Relaxed structures: YTaO4

Films of YTaO4 with (110) faces were cut to different thicknesses. Each has the bulk's composition, and bare surfaces. Indices refer to the conventional cell of the ordered crystal (I41md). On the tetragonal axes of the simpler crystal in which Y and Ta aren't told apart, (110) is of the type {100}. The in-plane lattice was held at the bulk's, and all atoms relaxed.

YTaO4 (I41md), relaxed in HSE06 (VASP):
{"group": "I4_1md", "cell": {"a": 6.902, "c": 6.605}, "sites": [["O", "8b", 0, 0.2999, 0.7748], ["O", "8b", 0, 0.313, 0.22], ["Ta", "4a", 0, 0, 0.7605], ["Y", "4a", 0, 0, 0.2499]]}

The (110) surface of YTaO4 (I41md), 4.9 Å film, relaxed in HSE06 (VASP):
12
Lattice="5.8925 0.0075 0 -2.1982 5.4672 0 0 0 17.394" pbc="T T F"
O 1.208 5.217 6.325
O 4.621 2.475 6.639
Ta 4.159 0.913 7.499
Y -0.323 4.233 7.569
O 5.797 0.065 8.101
O 2.611 0.795 8.628
O 1.512 3.529 8.766
O 4.698 2.798 9.293
Y 0.776 1.499 9.825
Ta 3.06 3.647 9.895
O 3.522 5.208 10.755
O 2.307 2.484 11.069

The (110) surface of YTaO4 (I41md), 4.9 Å film, relaxed in PBEsol (VASP):
12
Lattice="5.8874 -0.0003 0 -2.2034 5.4596 0 0 0 17.394" pbc="T T F"
O 1.201 5.215 6.343
O 4.63 2.462 6.635
Ta 4.161 0.916 7.535
Y -0.328 4.233 7.572
O 5.793 0.02 8.119
O 2.585 0.802 8.642
O 1.483 3.531 8.752
O 4.691 2.75 9.275
Y 0.773 1.503 9.822
Ta 3.059 3.646 9.859
O 3.528 5.192 10.759
O 2.303 2.485 11.051

The (110) surface of YTaO4 (I41md), 4.9 Å film, relaxed in r2SCAN (VASP):
12
Lattice="5.9082 0.0106 0 -2.2011 5.4829 0 0 0 17.394" pbc="T T F"
O 1.214 5.239 6.32
O 4.629 2.485 6.636
Ta 4.173 0.918 7.504
Y -0.323 4.247 7.565
O 5.819 0.061 8.097
O 2.619 0.8 8.639
O 1.518 3.541 8.755
O 4.718 2.802 9.297
Y 0.777 1.506 9.829
Ta 3.072 3.659 9.89
O 3.529 5.227 10.758
O 2.315 2.497 11.074

The (110) surface of YTaO4 (I41md), 7.3 Å film, relaxed in HSE06 (VASP):
18
Lattice="5.8925 0.0075 0 -2.1982 5.4672 0 0 0 19.8333" pbc="T T F"
O -0.884 2.265 6.451
O 1.561 5.153 6.516
Y -0.203 4.103 7.372
Ta 3.972 1.181 7.55
O 2.137 0.841 8.14
O 3.935 3.249 8.587
O 5.058 0.42 8.928
O 1.141 3.434 8.964
Y 0.944 1.399 9.917
Ta 2.697 3.997 9.917
O 2.758 2.344 10.869
O -1.503 4.847 10.905
O 1.541 4.865 11.247
O -0.02 2.296 11.693
Ta -0.391 4.126 12.283
Y 3.881 1.347 12.461
O 4.194 3.376 13.317
O 2.431 0.028 13.382

The (110) surface of YTaO4 (I41md), 7.3 Å film, relaxed in PBEsol (VASP):
18
Lattice="5.8874 -0.0003 0 -2.2034 5.4596 0 0 0 19.8333" pbc="T T F"
O -0.874 2.266 6.445
O 1.558 5.133 6.529
Y -0.202 4.1 7.375
Ta 3.968 1.188 7.563
O 2.119 0.843 8.136
O 3.919 3.224 8.576
O 5.049 0.414 8.945
O 1.124 3.425 8.965
Y 0.942 1.395 9.917
Ta 2.693 3.99 9.917
O 2.756 2.325 10.868
O -1.506 4.837 10.888
O 1.523 4.84 11.258
O -0.011 2.28 11.698
Ta -0.384 4.124 12.27
Y 3.877 1.347 12.459
O 4.177 3.365 13.305
O 2.429 0.038 13.388

The (110) surface of YTaO4 (I41md), 7.3 Å film, relaxed in r2SCAN (VASP):
18
Lattice="5.9082 0.0106 0 -2.2011 5.4829 0 0 0 19.8333" pbc="T T F"
O -0.869 2.26 6.445
O 1.583 5.158 6.521
Y -0.204 4.117 7.363
Ta 3.985 1.187 7.549
O 2.135 0.853 8.127
O 3.938 3.267 8.569
O 5.061 0.431 8.943
O 1.135 3.453 8.97
Y 0.947 1.403 9.917
Ta 2.706 4.01 9.917
O 2.777 2.344 10.863
O -1.494 4.855 10.891
O 1.556 4.875 11.264
O -0.008 2.299 11.707
Ta -0.39 4.14 12.284
Y 3.894 1.351 12.47
O 4.191 3.398 13.312
O 2.421 0.04 13.388

The (110) surface of YTaO4 (I41md), 9.8 Å film, relaxed in HSE06 (VASP):
24
Lattice="5.8925 0.0075 0 -2.1982 5.4672 0 0 0 22.2726" pbc="T T F"
O -0.839 2.229 6.448
O 1.648 5.084 6.491
Y -0.098 4.039 7.379
Ta 4.014 1.121 7.511
O 2.165 0.807 8.056
O 3.963 3.212 8.59
O 5.053 0.409 8.938
O 1.209 3.45 8.975
Y 1.019 1.344 9.864
Ta 2.851 3.97 9.924
O 2.713 2.351 10.879
O -1.531 4.831 10.908
O -0.233 2.347 11.394
O 1.416 4.835 11.364
Ta -0.095 3.966 12.349
Y 3.965 1.348 12.408
O 2.106 0.405 13.334
O 4.155 3.454 13.298
O 1.017 3.208 13.683
O 5.111 0.811 14.217
Ta 1.068 1.117 14.762
Y 2.848 4.043 14.894
O 2.108 2.233 15.825
O -1.298 5.081 15.781

The (110) surface of YTaO4 (I41md), 9.8 Å film, relaxed in PBEsol (VASP):
24
Lattice="5.8874 -0.0003 0 -2.2034 5.4596 0 0 0 22.2726" pbc="T T F"
O -0.826 2.232 6.448
O 1.643 5.068 6.514
Y -0.102 4.039 7.389
Ta 4.011 1.131 7.533
O 2.147 0.81 8.056
O 3.948 3.182 8.587
O 5.047 0.401 8.96
O 1.193 3.439 8.983
Y 1.02 1.337 9.866
Ta 2.839 3.963 9.932
O 2.702 2.336 10.893
O -1.519 4.818 10.91
O -0.241 2.336 11.38
O 1.425 4.818 11.362
Ta -0.105 3.963 12.341
Y 3.964 1.336 12.406
O 2.103 0.401 13.313
O 4.136 3.439 13.29
O 1.005 3.182 13.686
O 5.09 0.81 14.217
Ta 1.067 1.131 14.74
Y 2.842 4.039 14.884
O 2.117 2.231 15.824
O -1.301 5.068 15.759

The (110) surface of YTaO4 (I41md), 9.8 Å film, relaxed in r2SCAN (VASP):
24
Lattice="5.9082 0.0106 0 -2.2011 5.4829 0 0 0 22.2726" pbc="T T F"
O -0.828 2.227 6.44
O 1.671 5.091 6.498
Y -0.099 4.052 7.37
Ta 4.027 1.128 7.511
O 2.164 0.817 8.041
O 3.968 3.229 8.578
O 5.058 0.421 8.953
O 1.205 3.463 8.976
Y 1.027 1.344 9.864
Ta 2.856 3.986 9.924
O 2.726 2.359 10.881
O -1.531 4.842 10.911
O -0.228 2.354 11.392
O 1.423 4.848 11.362
Ta -0.098 3.981 12.349
Y 3.981 1.349 12.409
O 2.104 0.416 13.32
O 4.159 3.469 13.297
O 1.014 3.224 13.695
O 5.118 0.823 14.231
Ta 1.073 1.123 14.762
Y 2.855 4.057 14.902
O 2.126 2.232 15.832
O -1.283 5.086 15.774
